Cubic V3P from first principles

The starting structure is a calculated one from the Alexandria database (agm002179152).

We optimised the atoms and lattice with plane-wave r2SCAN in our DFT code, keeping the symmetry. For comparison we relaxed it with PBEsol (our DFT code), the machine-learned potential PET-MAD-S 1.6 and TM (VASP).

Computing times, on virtual CPUs of a shared AMD EPYC server
Method | k-points | One run
r2SCAN (our DFT code) | 8×8×8 | 23 s on 1 CPU
PBEsol (our DFT code) | 8×8×8 | 17 s on 1 CPU
r2SCAN+SOC (our DFT code) | 8×8×8 | 51 s on 2 CPUs
TM (VASP) | 8×8×8 | not given
HSE06 (our DFT code) | 7×7×7 | 30 s on 4 CPUs
PET-MAD-S 1.6 | n/a | under 1 s on 1 CPU
PBEsol+DMFT (w2dynamics) | 14×14×14 | not given
One run is the wall time to compute the 8-atom cell from scratch, at fixed geometry with those k-points, plus any analysis of its bands, orbitals and charges, which differs between methods. DMFT's k-points and times are for primitive cells, which can have fewer atoms, and one run covers its bands and all the iterations of its loop.

The formation energy's elemental references include orthorhombic P. The resistivity is only the part that phonons cause in a perfect, ordered crystal, by the Boltzmann equation with harmonic phonons and no thermal expansion. In tests, half of 74 compounds measured 1.1 to 2 times r2SCAN's value, or 1.2 to 2.1 times PBEsol's, in part from their defects. A quarter measured more, carbides often several times as much, and a few about a third less than was computed. TM is Tao and Mo's meta-GGA, which comes from an expansion of the density matrix. The density of states is a broadened average over interpolated bands, and can be 20% or more from the value at the Fermi level itself.

Property | r2SCAN | PBEsol | PET-MAD-S 1.6 | TM
Formation energy (eV/atom) | −0.721 | −0.735 | −0.723 | −0.722
Volume per atom (Å³) | 12.16 | 11.92 | 12.10 | 12.16
Resistivity from phonons at 300 K (mean over directions), in μΩ cm | 53.8 | 48.3 | n/a | n/a
Bulk modulus (GPa) | n/a | 231 | 182 | n/a
Density of states at E_F (states/eV per atom) | 0.60 | 0.67 | n/a | 0.66
Shear modulus (GPa) | n/a | 137 | 107 | n/a
Debye temperature from elasticity (K) | n/a | 670 | 594 | n/a
Highest phonon at Γ (cm⁻¹) | n/a | 353 | 330 | n/a

It has no band gap in r2SCAN, and the states at the Fermi level are mainly V d. Dynamical mean-field theory (PBEsol+DMFT in w2dynamics; U = 4.9 eV and J = 0.64 eV on V d; a static U of 2 eV on P p) describes the paramagnet at 600 K. Such results depend on U and J, and some true Mott insulators stay metals. The paramagnet is a Fermi liquid. It has a mass enhancement of 1.2 and no large unscreened d moment.

At 0 K, r2SCAN finds no imaginary vibration in a supercell of 216 atoms.

The crystal is cubic, Pm-3n (No. 223), with a = 4.599 Å. Its sites are P 2a (0, 0, 0); V 6c (0, 1/2, 1/4).